Computed properties of Cd3PbS3Se (Amm2)

This crystal was built from Cd3ZnS3Se (Amm2; itself made from CdS by substitution) by replacing Zn by Pb.

How was it computed?
PBEsol: plane-wave DFT (VASP), gave the structure
HSE06: hybrid DFT (VASP), at the PBEsol geometry
TASK: meta-GGA DFT (VASP), at the PBEsol geometry

Computing times, on virtual CPUs of a shared Intel Xeon server
Method | k-points | One run
PBEsol (VASP) | 6×4×4 | 2.8 min on 1 CPU
TASK (VASP) | 6×4×4 | 9.4 min on 1 CPU
r2SCANh (VASP) | 3×2×2 | 3.7 min on 4 CPUs
HSE06 (VASP) | 4×2×2 | 4.1 min on 8 CPUs
HSE06+BSE (VASP) | 7×4×4 | 28 min on 16 CPUs
One run is the wall time to compute the 8-atom cell from scratch, at fixed geometry with those k-points, plus any analysis of its bands, orbitals and charges, which differs between methods. Semilocal runs correct the energies, forces and stresses of HSE06 (VASP) for a coarse k-mesh, and a single run's time leaves them out. The time of a method with +BSE in its name includes its semilocal bands and screening, but not the run whose gap it borrows.

Spin-orbit coupling is left out of the properties listed below, though the crystal holds Pb. The formation energy's elemental references include the S8 molecule. Optical values are for the mean permittivity over polarisations, from direct transitions, broadened by 0.1 eV or more, and lack excitons, local fields and phonons. They have a k-mesh of their own (10×6×6), which can leave them a few per cent off. For HSE06 they come from the transitions of PBEsol, all moved by the difference between the direct gaps, which can jump by a few tenths of an eV where that gap changes its k-point or its bands. The onset of absorption is not the band gap. In tests on known crystals, it was typically 23% too low in PBEsol and 8% too low in r2SCAN, but 9% too high with the hybrid HSE06. TASK is a meta-GGA for band gaps, whose exchange depends strongly on the kinetic energy density, with LDA correlation. The HSE06 k-mesh is coarse, which can put its gap about 0.05 eV off.

Where are the atoms?
data_Cd3PbS3Se
_symmetry_space_group_name_H-M 'Amm2'
_symmetry_Int_Tables_number 38
_cell_length_a 4.223
_cell_length_b 8.852
_cell_length_c 11.962
_cell_angle_alpha 90
_cell_angle_beta 90
_cell_angle_gamma 90
loop_
_atom_site_label
_atom_site_fract_x
_atom_site_fract_y
_atom_site_fract_z
S1 0 0.224 0.1316
S2 0.5 0 0.3643
Pb1 0 0 0.5118
Se1 0.5 0 0.8648
Cd1 0 0 0.0004
Cd2 0.5 0.2397 0.2478

What does the calculation predict?
Property | Method and value
Band gap (eV) | PBEsol gives 0.70, HSE06 gives 1.61, TASK gives 2.05
Formation energy (eV/atom) | PBEsol gives −0.499
Volume per atom (Å³) | PBEsol gives 27.95
Onset of strong absorption (10 per μm), in eV | PBEsol gives 2.04, HSE06 gives 2.97, TASK gives 3.33

In PBEsol the gap is indirect; the valence edge is mainly S p and Pb s. r2SCAN in the program VASP has no result, as it relaxes the crystal to another structure. The machine-learned potential MACE-MPA-0+D3(BJ) has no result, as it relaxes the crystal to another structure.